IrNi (P-3m1)

IrNi was derived from RuNi (P-3m1; itself made from Ni by substitution) by replacing Ru by Ir.

Method
Structure relaxed by PBEsol in the program VASP. Also run on that structure: r2SCAN (VASP). Relaxed separately: the machine-learned potential PET-OMat-S.

Computing times, on virtual CPUs of a shared Intel Xeon server
Method | k-points | One run
PBEsol (VASP) | 16×16×5 | 5.1 min on 1 CPU
r2SCAN (VASP) | 16×16×5 | 11 min on 2 CPUs
PET-OMat-S | n/a | under 1 s on 1 CPU
One run is the wall time to compute the 4-atom cell from scratch, at fixed geometry with those k-points, plus any analysis of its bands, orbitals and charges, which differs between methods.

The Fermi velocity is from interpolated bands, which at times puts it 10 to 20% too low. The density of states is a broadened average over interpolated bands, and can be 20% or more from the value at the Fermi level itself. The spins were started parallel, and another order may lie lower.

Structure
The crystal is trigonal (P-3m1). Its primitive cell in extended XYZ format, in Å:
4
Lattice="2.6621 0 0 -1.331 2.3054 0 0 0 8.1671" pbc="T T T"
Ni 1.331 0.768 3.132
Ni 0 1.537 5.035
Ir 0 1.537 1.105
Ir 1.331 0.768 7.062

Properties
Property | Method and value
Formation energy (eV/atom) | PBEsol gives 0.098, PET-OMat-S gives 0.087
Spin moment per atom (μB) | PBEsol gives 0.03, r2SCAN gives 0.44
Volume per atom (Å³) | PBEsol gives 12.53, PET-OMat-S gives 12.99
Bulk modulus (GPa) | PET-OMat-S gives 257
Density of states at E_F (states/eV per atom) | PBEsol gives 1.54, r2SCAN gives 1.08
Mean Fermi velocity (10⁵ m/s) | PBEsol gives 2.7, r2SCAN gives 3.3

It has no band gap in PBEsol, and the states at the Fermi level are mainly Ni d and Ir d. With 21×21×6 k-points in place of 16×16×5, PBEsol gives a spin moment per atom of 0.00 μB.

Stability
At 0 K, PET-OMat-S finds no imaginary vibration in a supercell of 64 atoms. In PBEsol it is unstable against its elements.